Relaxed structures: HfTi2N3

One point defect at a time was put into HfTi2N3: N vacancy (site 2 of 4); N vacancy (site 3 of 4); Ti vacancy (site 1 of 3). The perfect cell has 24 atoms. Its lattice was held, and the atoms relaxed.

A neutral N vacancy (site 2 of 4) in HfTi2N3 (P2/m), 24-atom cell, relaxed in PBE:
{"group": "C2/m", "cell": {"a": 10.698, "b": 6.182, "c": 9.245, "beta": 125.25}, "sites": [["Hf", "8j", 0.17, 0.2514, 0.6711], ["N", "2d", 0, 0.5, 0.5], ["N", "4f", 0.25, 0.25, 0.5], ["N", "4i", 0.1604, 0.5, 0.1594], ["N", "4i", 0.1645, 0, 0.1623], ["N", "8j", 0.0822, 0.2487, 0.8376], ["Ti", "4g", 0, 0.2543, 0], ["Ti", "4i", 0.0835, 0, 0.3216], ["Ti", "4i", 0.0842, 0.5, 0.3312], ["Ti", "4i", 0.2449, 0.5, 0.9954]]}

A neutral N vacancy (site 3 of 4) in HfTi2N3 (P2/m), 24-atom cell, relaxed in PBE:
23
Lattice="-5.3489 3.0909 -0.0044 5.3489 3.0909 0.0044 -0.0062 -3.0909 -7.5496" pbc="T T T"
Ti -0.009 3.091 -7.529
N 0.843 -1.538 -6.339
N 3.585 0 -6.321
N 0.843 1.538 -6.339
Hf 1.764 0 -5.073
Hf 1.76 3.091 -5.051
Ti 4.497 1.473 -5.038
Ti -0.852 1.617 -5.042
N -0.006 0 -3.782
N -2.67 1.547 -3.779
N 2.678 1.544 -3.775
N 0.011 3.091 -3.78
Hf -1.759 0 -2.486
Ti 0.879 1.531 -2.465
Hf -1.781 3.091 -2.486
Ti 0.879 4.651 -2.465
N -0.876 1.555 -1.194
N -3.587 3.091 -1.22
N 1.75 3.091 -1.227
N -0.876 4.627 -1.194
Ti 0.07 3.091 -0.057
Ti 2.626 1.608 -0.036
Ti 2.626 4.574 -0.036

A neutral Ti vacancy (site 1 of 3) in HfTi2N3 (P2/m), 24-atom cell, relaxed in PBE:
23
Lattice="-5.3489 3.0909 -0.0044 5.3489 3.0909 0.0044 -0.0062 -3.0909 -7.5496" pbc="T T T"
Ti -2.679 1.545 -7.466
N 0.847 -1.545 -6.329
N -1.775 -0.02 -6.326
N 3.574 0.02 -6.321
N 0.87 1.545 -6.339
Ti -0.89 1.545 -5.153
Ti -0.889 -1.545 -5.097
Hf 1.734 -0.018 -4.996
Hf 1.734 3.109 -4.996
N -0.064 0.077 -3.862
N -0.064 3.014 -3.862
N -2.582 1.545 -3.847
N 2.671 1.545 -3.759
Hf -1.74 -0.005 -2.492
Hf -1.74 3.096 -2.492
Ti 0.925 1.545 -2.387
N -0.856 1.545 -1.212
N 1.798 3.024 -1.18
N -3.551 3.158 -1.185
N -0.934 4.636 -1.156
Ti -5.324 3.065 -0.056
Ti 0.025 3.117 -0.052
Ti 2.612 4.636 -0.04
